Relaxed structures: SrAgSF

Films of SrAgSF with (100) faces were cut to different thicknesses. Each has the bulk's composition, and bare surfaces. Indices refer to the conventional cell of the ordered crystal (P4/nmm). The in-plane lattice was held at the bulk's, and all atoms relaxed.

SrAgSF (P4/nmm), relaxed in r2SCAN (VASP):
{"group": "P4/nmm", "origin": 2, "cell": {"a": 4.07, "c": 9.11}, "sites": [["Ag", "2b", 0.25, 0.75, 0.5], ["F", "2a", 0.25, 0.75, 0], ["S", "2c", 0.25, 0.25, 0.6929], ["Sr", "2c", 0.25, 0.25, 0.1556]]}

The (100) surface of SrAgSF (P4/nmm), 4.0 Å film, relaxed in r2SCAN (VASP):
8
Lattice="4.0713 0 0 0 9.1047 0 0 0 15.0198" pbc="T T F"
S 2.036 3.277 6.087
Ag 0 4.719 6.538
F 0 8.447 6.665
Sr 0 1.609 7.394
Sr 2.036 7.496 7.626
F 2.036 0.658 8.355
Ag 2.036 4.386 8.482
S 0 5.828 8.933

The (100) surface of SrAgSF (P4/nmm), 4.0 Å film, relaxed in PBEsol (GPAW):
8
Lattice="4.0405 0 0 0 8.9208 0 0 0 15.0198" pbc="T T F"
S 2.02 3.217 6.081
Ag 0 4.609 6.556
F 0 8.287 6.646
Sr 0 1.59 7.448
Sr 2.02 7.331 7.572
F 2.02 0.634 8.373
Ag 2.02 4.312 8.464
S 0 5.704 8.939

The (100) surface of SrAgSF (P4/nmm), 6.1 Å film, relaxed in r2SCAN (VASP):
12
Lattice="4.0713 0 0 0 9.1047 0 0 0 17.0395" pbc="T T F"
S 2.036 2.948 6.442
F 0 8.907 6.365
Ag 0 4.257 6.573
Sr 2.036 7.775 6.66
F 2.036 0.143 8.52
Sr 0 1.571 8.52
Ag 2.036 4.599 8.52
S 0 6.459 8.52
Sr 2.036 7.775 10.38
Ag 0 4.257 10.466
S 2.036 2.948 10.597
F 0 8.907 10.675

The (100) surface of SrAgSF (P4/nmm), 6.1 Å film, relaxed in PBEsol (GPAW):
12
Lattice="4.0405 0 0 0 8.9208 0 0 0 17.0395" pbc="T T F"
F 0 8.694 6.346
S 2.02 2.929 6.416
Ag 0 4.225 6.619
Sr 2.02 7.575 6.667
F 2.02 0.139 8.52
Sr 0 1.554 8.52
Ag 2.02 4.47 8.52
S 0 6.317 8.52
Ag 0 4.225 10.421
Sr 2.02 7.575 10.372
S 2.02 2.929 10.623
F 0 8.694 10.694

The (100) surface of SrAgSF (P4/nmm), 8.1 Å film, relaxed in r2SCAN (VASP):
16
Lattice="4.0713 0 0 0 9.1047 0 0 0 19.0593" pbc="T T F"
F 0 8.787 6.393
S 2.036 2.854 6.46
Ag 0 4.265 6.628
Sr 2.036 7.605 6.73
Sr 0 1.379 8.307
S 0 6.289 8.433
Ag 2.036 4.391 8.567
F 2.036 9.094 8.553
F 0 0.011 10.507
Ag 0 4.713 10.492
S 2.036 2.815 10.626
Sr 2.036 7.726 10.752
Sr 0 1.5 12.33
Ag 2.036 4.84 12.431
S 0 6.251 12.6
F 2.036 0.318 12.666

The (100) surface of SrAgSF (P4/nmm), 8.1 Å film, relaxed in PBEsol (GPAW):
16
Lattice="4.0405 0 0 0 8.9208 0 0 0 19.0593" pbc="T T F"
S 2.02 2.874 6.434
F 0 8.592 6.387
Ag 0 4.242 6.687
Sr 2.02 7.411 6.739
Sr 0 1.365 8.301
S 0 6.191 8.477
F 2.02 8.919 8.534
Ag 2.02 4.286 8.592
F 0 0.002 10.526
Ag 0 4.635 10.467
S 2.02 2.73 10.582
Sr 2.02 7.556 10.759
Sr 0 1.509 12.32
Ag 2.02 4.679 12.373
S 0 6.046 12.626
F 2.02 0.329 12.672
